Relaxed structures: ZrS2

Biaxial strain was applied to a sheet of ZrS2 in its plane. Positive strain is tensile. Only the atoms relaxed in the strained cells.

A sheet of ZrS2, -1.5% biaxial strain in its plane, relaxed in PBEsol (VASP):
3
Lattice="-1.7358 3.0064 0 -1.7358 -3.0064 0 0 0 16.1903" pbc="T T F"
S -1.736 1.002 6.512
Zr -1.736 -1.002 8.095
S -1.736 1.002 9.678

A sheet of ZrS2, +1.5% biaxial strain in its plane, relaxed in PBEsol (VASP):
3
Lattice="-1.7886 3.098 0 -1.7886 -3.098 0 0 0 16.1903" pbc="T T F"
S -1.789 1.033 6.541
Zr -1.789 -1.033 8.095
S -1.789 1.033 9.65

A sheet of ZrS2, +3% biaxial strain in its plane, relaxed in PBEsol (VASP):
3
Lattice="-1.8151 3.1438 0 -1.8151 -3.1438 0 0 0 16.1903" pbc="T T F"
S -1.815 1.048 6.554
Zr -1.815 -1.048 8.095
S -1.815 1.048 9.636
